Relaxed structures: InGa2AlO6

In InGa2AlO6, every O atom was replaced by S or Se. Each began in the structure of InGa2AlO6, and the atoms and the lattice relaxed within its symmetry.

InGa2AlS6 (Cm), relaxed in PBE (Quantum ESPRESSO):
{"group": "Cm", "cell": {"a": 17.633, "b": 3.656, "c": 7.024, "beta": 101.7}, "sites": [["Al", "2a", 0.0855, 0, 0.7866], ["Ga", "2a", 0.3711, 0, 0.6791], ["Ga", "2a", 0.4089, 0.5, 0.1962], ["In", "2a", 0.1339, 0.5, 0.2999], ["S", "2a", 0.0091, 0.5, 0.7884], ["S", "2a", 0.163, 0, 0.5661], ["S", "2a", 0.1703, 0, 0.0785], ["S", "2a", 0.3347, 0.5, 0.4397], ["S", "2a", 0.3374, 0.5, 0.8841], ["S", "2a", 0.486, 0, 0.2815]]}

InGa2AlSe6 (Cm), unstable to distortion according to a learned potential, relaxed in PBE (Quantum ESPRESSO):
{"group": "Cm", "cell": {"a": 18.866, "b": 3.831, "c": 7.401, "beta": 100.37}, "sites": [["Al", "2a", 0.4155, 0.5, 0.1963], ["Ga", "2a", 0.0894, 0, 0.7816], ["Ga", "2a", 0.1239, 0.5, 0.2886], ["In", "2a", 0.373, 0, 0.6671], ["Se", "2a", 0.0135, 0.5, 0.8184], ["Se", "2a", 0.1602, 0, 0.5382], ["Se", "2a", 0.1654, 0, 0.0953], ["Se", "2a", 0.3308, 0.5, 0.4103], ["Se", "2a", 0.3376, 0.5, 0.9016], ["Se", "2a", 0.4908, 0, 0.3026]]}
